Relaxed structures: Pb4SnSe5

The amount of S in Pb4SnSe5 was varied, by putting it in place of one Se atom (site 2 of 3) in cells of 40 and 10 atoms. In each cell the atoms and the lattice relaxed.

Pb4SnSe5 (R-3m), relaxed in r2SCAN+rVV10:
{"group": "R-3m", "cell": {"a": 4.32, "c": 52.936}, "sites": [["Pb", "6c", 0, 0, 0.2003], ["Pb", "6c", 0, 0, 0.399], ["Se", "3b", 0, 0, 0.5], ["Se", "6c", 0, 0, 0.0993], ["Se", "6c", 0, 0, 0.3016], ["Sn", "3a", 0, 0, 0]]}

Pb4SnSe5 (R-3m), relaxed in HISS+SOC:
{"group": "R-3m", "cell": {"a": 4.315, "c": 52.895}, "sites": [["Pb", "6c", 0, 0, 0.2002], ["Pb", "6c", 0, 0, 0.3992], ["Se", "3b", 0, 0, 0.5], ["Se", "6c", 0, 0, 0.0994], ["Se", "6c", 0, 0, 0.3016], ["Sn", "3a", 0, 0, 0]]}

S substituting for Se (site 2 of 3) in Pb4SnSe5 (R-3m), 5% S, relaxed in HSE06:
{"group": "R-3m", "cell": {"a": 8.669, "c": 53.117}, "sites": [["Pb", "6c", 0, 0, 0.101], ["Pb", "6c", 0, 0, 0.2996], ["Pb", "18h", 0.0014, 0.5007, 0.1006], ["Pb", "18h", 0.0053, 0.5027, 0.6996], ["S", "3a", 0, 0, 0], ["Se", "6c", 0, 0, 0.1987], ["Se", "6c", 0, 0, 0.3997], ["Se", "9e", 0, 0.5, 0], ["Se", "18h", 0.0002, 0.5001, 0.1986], ["Se", "18h", 0.0004, 0.5002, 0.5994], ["Sn", "3b", 0, 0, 0.5], ["Sn", "9d", 0, 0.5, 0.5]]}

S substituting for Se (site 2 of 3) in Pb4SnSe5 (R-3m), 5% S, relaxed in PBEsol:
{"group": "R-3m", "cell": {"a": 8.57, "c": 52.492}, "sites": [["Pb", "6c", 0, 0, 0.1011], ["Pb", "6c", 0, 0, 0.2996], ["Pb", "18h", 0.0016, 0.5008, 0.1007], ["Pb", "18h", 0.0057, 0.5029, 0.6996], ["S", "3a", 0, 0, 0], ["Se", "6c", 0, 0, 0.1987], ["Se", "6c", 0, 0, 0.3996], ["Se", "9e", 0, 0.5, 0], ["Se", "18h", 0.0002, 0.5001, 0.1985], ["Se", "18h", 0.0004, 0.5002, 0.5994], ["Sn", "3b", 0, 0, 0.5], ["Sn", "9d", 0, 0.5, 0.5]]}

S substituting for Se (site 2 of 3) in Pb4SnSe5 (R-3m), 5% S, relaxed in r2SCAN:
{"group": "R-3m", "cell": {"a": 8.677, "c": 53.164}, "sites": [["Pb", "6c", 0, 0, 0.1011], ["Pb", "6c", 0, 0, 0.2996], ["Pb", "18h", 0.0014, 0.5007, 0.1007], ["Pb", "18h", 0.0054, 0.5027, 0.6996], ["S", "3a", 0, 0, 0], ["Se", "6c", 0, 0, 0.1987], ["Se", "6c", 0, 0, 0.3997], ["Se", "9e", 0, 0.5, 0], ["Se", "18h", 0.0002, 0.5001, 0.1985], ["Se", "18h", 0.0004, 0.5002, 0.5994], ["Sn", "3b", 0, 0, 0.5], ["Sn", "9d", 0, 0.5, 0.5]]}

S substituting for Se (site 2 of 3) in Pb4SnSe5 (R-3m), 5% S, relaxed in r2SCAN+rVV10:
{"group": "R-3m", "cell": {"a": 8.626, "c": 52.843}, "sites": [["Pb", "6c", 0, 0, 0.1011], ["Pb", "6c", 0, 0, 0.2996], ["Pb", "18h", 0.0015, 0.5007, 0.1007], ["Pb", "18h", 0.0054, 0.5027, 0.6996], ["S", "3a", 0, 0, 0], ["Se", "6c", 0, 0, 0.1987], ["Se", "6c", 0, 0, 0.3996], ["Se", "9e", 0, 0.5, 0], ["Se", "18h", 0.0002, 0.5001, 0.1985], ["Se", "18h", 0.0004, 0.5002, 0.5994], ["Sn", "3b", 0, 0, 0.5], ["Sn", "9d", 0, 0.5, 0.5]]}

S substituting for Se (site 2 of 3) in Pb4SnSe5 (R-3m), 5% S, relaxed in HISS+SOC:
{"group": "R-3m", "cell": {"a": 8.624, "c": 52.872}, "sites": [["Pb", "6c", 0, 0, 0.2004], ["Pb", "6c", 0, 0, 0.3991], ["Pb", "18h", 0.0013, 0.5006, 0.6005], ["Pb", "18h", 0.0052, 0.5026, 0.1996], ["S", "3b", 0, 0, 0.5], ["Se", "6c", 0, 0, 0.1003], ["Se", "6c", 0, 0, 0.3013], ["Se", "9d", 0, 0.5, 0.5], ["Se", "18h", 0.0002, 0.5001, 0.6985], ["Se", "18h", 0.0004, 0.5002, 0.0995], ["Sn", "3a", 0, 0, 0], ["Sn", "9e", 0, 0.5, 0]]}

S substituting for Se (site 2 of 3) in Pb4SnSe5 (R-3m), 20% S, relaxed in HSE06:
10
Lattice="2.1564 -3.7351 0 -4.3129 0 0 0 2.49 -17.6157" pbc="T T T"
Se 0 0 -15.817
Pb -2.156 1.245 -14.007
S -2.156 -1.245 -12.331
Pb 0 0 -10.655
Se -2.156 1.245 -8.845
Pb -2.156 -1.245 -7.044
Se 0 0 -5.228
Sn 0 -2.49 -3.523
Se -2.156 -1.245 -1.818
Pb 0 0 -0.003

S substituting for Se (site 2 of 3) in Pb4SnSe5 (R-3m), 20% S, relaxed in PBEsol:
10
Lattice="2.1318 -3.6924 0 -4.2636 0 0 0 2.4616 -17.4141" pbc="T T T"
Se 0 0 -15.634
Pb -2.132 1.231 -13.841
S -2.132 -1.231 -12.19
Pb 0 0 -10.538
Se -2.132 1.231 -8.746
Pb -2.132 -1.231 -6.963
Se 0 0 -5.164
Sn 0 -2.462 -3.483
Se -2.132 -1.231 -1.801
Pb 0 0 -0.002

S substituting for Se (site 2 of 3) in Pb4SnSe5 (R-3m), 20% S, relaxed in r2SCAN:
10
Lattice="2.1586 -3.7387 0 -4.3171 0 0 0 2.4925 -17.6299" pbc="T T T"
Se 0 0 -15.829
Pb -2.159 1.246 -14.018
S -2.159 -1.246 -12.341
Pb 0 0 -10.664
Se -2.159 1.246 -8.853
Pb -2.159 -1.246 -7.049
Se 0 0 -5.23
Sn 0 -2.492 -3.526
Se -2.159 -1.246 -1.822
Pb 0 0 -0.003

S substituting for Se (site 2 of 3) in Pb4SnSe5 (R-3m), 20% S, relaxed in r2SCAN+rVV10:
10
Lattice="2.1458 -3.7167 0 -4.2917 0 0 0 2.4778 -17.5258" pbc="T T T"
Se 0 0 -15.735
Pb -2.146 1.239 -13.934
S -2.146 -1.239 -12.268
Pb 0 0 -10.602
Se -2.146 1.239 -8.801
Pb -2.146 -1.239 -7.008
Se 0 0 -5.199
Sn 0 -2.478 -3.505
Se -2.146 -1.239 -1.811
Pb 0 0 -0.003

S substituting for Se (site 2 of 3) in Pb4SnSe5 (R-3m), 20% S, relaxed in HISS+SOC:
10
Lattice="2.1432 -3.7122 0 -4.2865 0 0 0 2.4748 -17.5126" pbc="T T T"
Pb -2.143 -1.237 -17.505
Se 0 0 -15.721
Pb -2.143 1.237 -13.92
S -2.143 -1.237 -12.259
Pb 0 0 -10.597
Se -2.143 1.237 -8.796
Pb -2.143 -1.237 -7.013
Se 0 0 -5.195
Sn 0 -2.475 -3.503
Se -2.143 -1.237 -1.81
